Relaxed structures: Nb2VMo5

The amount of Ta in Nb2VMo5 was varied, by putting it in place of one Nb atom in cells of 32 and 16 atoms. In each cell the atoms and the lattice relaxed.

Nb2VMo5 (I4/mmm), relaxed in PBEsol:
{"group": "I4/mmm", "cell": {"a": 6.286, "c": 6.288}, "sites": [["Mo", "2b", 0, 0, 0.5], ["Mo", "8f", 0.25, 0.25, 0.25], ["Nb", "4c", 0, 0.5, 0], ["V", "2a", 0, 0, 0]]}

Nb2VMo5 (I4/mmm), relaxed in r2SCAN+D3(BJ)-ATM:
{"group": "I4/mmm", "cell": {"a": 6.314, "c": 6.319}, "sites": [["Mo", "2b", 0, 0, 0.5], ["Mo", "8f", 0.25, 0.25, 0.25], ["Nb", "4c", 0, 0.5, 0], ["V", "2a", 0, 0, 0]]}

Nb2VMo5 (I4/mmm), relaxed in HSE06:
{"group": "I4/mmm", "cell": {"a": 6.297, "c": 6.306}, "sites": [["Mo", "2b", 0, 0, 0.5], ["Mo", "8f", 0.25, 0.25, 0.25], ["Nb", "4c", 0, 0.5, 0], ["V", "2a", 0, 0, 0]]}

Ta substituting for Nb in Nb2VMo5 (I4/mmm), 12.5% Ta, relaxed in r2SCAN:
{"group": "Fmmm", "cell": {"a": 12.658, "b": 12.659, "c": 12.664}, "sites": [["Mo", "8c", 0, 0.25, 0.25], ["Mo", "8g", 0.2496, 0, 0.5], ["Mo", "32p", 0.125, 0.1249, 0.125], ["Mo", "32p", 0.1251, 0.1252, 0.3749], ["Nb", "4a", 0, 0, 0], ["Nb", "8e", 0.25, 0.25, 0], ["Nb", "8f", 0.25, 0.25, 0.25], ["Nb", "8i", 0, 0, 0.2503], ["Ta", "4b", 0, 0, 0.5], ["V", "8d", 0.25, 0, 0.25], ["V", "8h", 0, 0.2494, 0.5]]}

Ta substituting for Nb in Nb2VMo5 (I4/mmm), 12.5% Ta, relaxed in PBEsol:
{"group": "Fmmm", "cell": {"a": 12.568, "b": 12.569, "c": 12.577}, "sites": [["Mo", "8c", 0, 0.25, 0.25], ["Mo", "8g", 0.2497, 0, 0.5], ["Mo", "32p", 0.125, 0.1249, 0.1249], ["Mo", "32p", 0.1252, 0.1252, 0.3748], ["Nb", "4a", 0, 0, 0], ["Nb", "8e", 0.25, 0.25, 0], ["Nb", "8f", 0.25, 0.25, 0.25], ["Nb", "8i", 0, 0, 0.2503], ["Ta", "4b", 0, 0, 0.5], ["V", "8d", 0.25, 0, 0.25], ["V", "8h", 0, 0.2495, 0.5]]}

Ta substituting for Nb in Nb2VMo5 (I4/mmm), 12.5% Ta, relaxed in r2SCAN+D3(BJ)-ATM:
{"group": "Fmmm", "cell": {"a": 12.626, "b": 12.627, "c": 12.631}, "sites": [["Mo", "8c", 0, 0.25, 0.25], ["Mo", "8g", 0.2496, 0, 0.5], ["Mo", "32p", 0.125, 0.1249, 0.1249], ["Mo", "32p", 0.1251, 0.1252, 0.3749], ["Nb", "4a", 0, 0, 0], ["Nb", "8e", 0.25, 0.25, 0], ["Nb", "8f", 0.25, 0.25, 0.25], ["Nb", "8i", 0, 0, 0.2503], ["Ta", "4b", 0, 0, 0.5], ["V", "8d", 0.25, 0, 0.25], ["V", "8h", 0, 0.2494, 0.5]]}

Ta substituting for Nb in Nb2VMo5 (I4/mmm), 12.5% Ta, relaxed in HSE06:
{"group": "Fmmm", "cell": {"a": 12.598, "b": 12.599, "c": 12.599}, "sites": [["Mo", "8c", 0, 0.25, 0.25], ["Mo", "8g", 0.2496, 0, 0.5], ["Mo", "32p", 0.1249, 0.1249, 0.1249], ["Mo", "32p", 0.1252, 0.1252, 0.3748], ["Nb", "4a", 0, 0, 0], ["Nb", "8e", 0.25, 0.25, 0], ["Nb", "8f", 0.25, 0.25, 0.25], ["Nb", "8i", 0, 0, 0.2503], ["Ta", "4b", 0, 0, 0.5], ["V", "8d", 0.25, 0, 0.25], ["V", "8h", 0, 0.2495, 0.5]]}

Ta substituting for Nb in Nb2VMo5 (I4/mmm), 25% Ta, relaxed in r2SCAN:
16
Lattice="-6.3284 0 0 0 -6.3298 0 0 0 6.3326" pbc="T T T"
Mo -3.164 -3.165 0
Ta 0 -3.165 0
Nb -3.164 0 0
V 0 0 0
Mo -4.745 -4.749 1.584
Mo -1.583 -4.749 1.584
Mo -4.745 -1.581 1.584
Mo -1.583 -1.581 1.584
V -3.164 -3.165 3.166
Nb 0 -3.165 3.166
Nb -3.164 0 3.166
Mo 0 0 3.166
Mo -4.745 -4.749 4.748
Mo -1.583 -4.749 4.748
Mo -4.745 -1.581 4.748
Mo -1.583 -1.581 4.748

Ta substituting for Nb in Nb2VMo5 (I4/mmm), 25% Ta, relaxed in PBEsol:
16
Lattice="-6.2849 0 0 0 -6.2856 0 0 0 6.289" pbc="T T T"
Mo -3.142 -3.143 0
Ta 0 -3.143 0
Nb -3.142 0 0
V 0 0 0
Mo -4.712 -4.716 1.574
Mo -1.573 -4.716 1.574
Mo -4.712 -1.57 1.574
Mo -1.573 -1.57 1.574
V -3.142 -3.143 3.145
Nb 0 -3.143 3.145
Nb -3.142 0 3.145
Mo 0 0 3.145
Mo -4.712 -4.716 4.715
Mo -1.573 -4.716 4.715
Mo -4.712 -1.57 4.715
Mo -1.573 -1.57 4.715

Ta substituting for Nb in Nb2VMo5 (I4/mmm), 25% Ta, relaxed in r2SCAN+D3(BJ)-ATM:
16
Lattice="-6.3126 0 0 0 -6.3138 0 0 0 6.3166" pbc="T T T"
Mo -3.156 -3.157 0
Ta 0 -3.157 0
Nb -3.156 0 0
V 0 0 0
Mo -4.733 -4.737 1.58
Mo -1.579 -4.737 1.58
Mo -4.733 -1.577 1.58
Mo -1.579 -1.577 1.58
V -3.156 -3.157 3.158
Nb 0 -3.157 3.158
Nb -3.156 0 3.158
Mo 0 0 3.158
Mo -4.733 -4.737 4.736
Mo -1.579 -4.737 4.736
Mo -4.733 -1.577 4.736
Mo -1.579 -1.577 4.736

Ta substituting for Nb in Nb2VMo5 (I4/mmm), 25% Ta, relaxed in HSE06:
16
Lattice="-6.2979 0 0 0 -6.2997 0 0 0 6.3022" pbc="T T T"
Mo -3.149 -3.15 0
Ta 0 -3.15 0
Nb -3.149 0 0
V 0 0 0
Mo -4.721 -4.727 1.578
Mo -1.576 -4.727 1.578
Mo -4.721 -1.573 1.578
Mo -1.576 -1.573 1.578
V -3.149 -3.15 3.151
Nb 0 -3.15 3.151
Nb -3.149 0 3.151
Mo 0 0 3.151
Mo -4.721 -4.727 4.725
Mo -1.576 -4.727 4.725
Mo -4.721 -1.573 4.725
Mo -1.576 -1.573 4.725
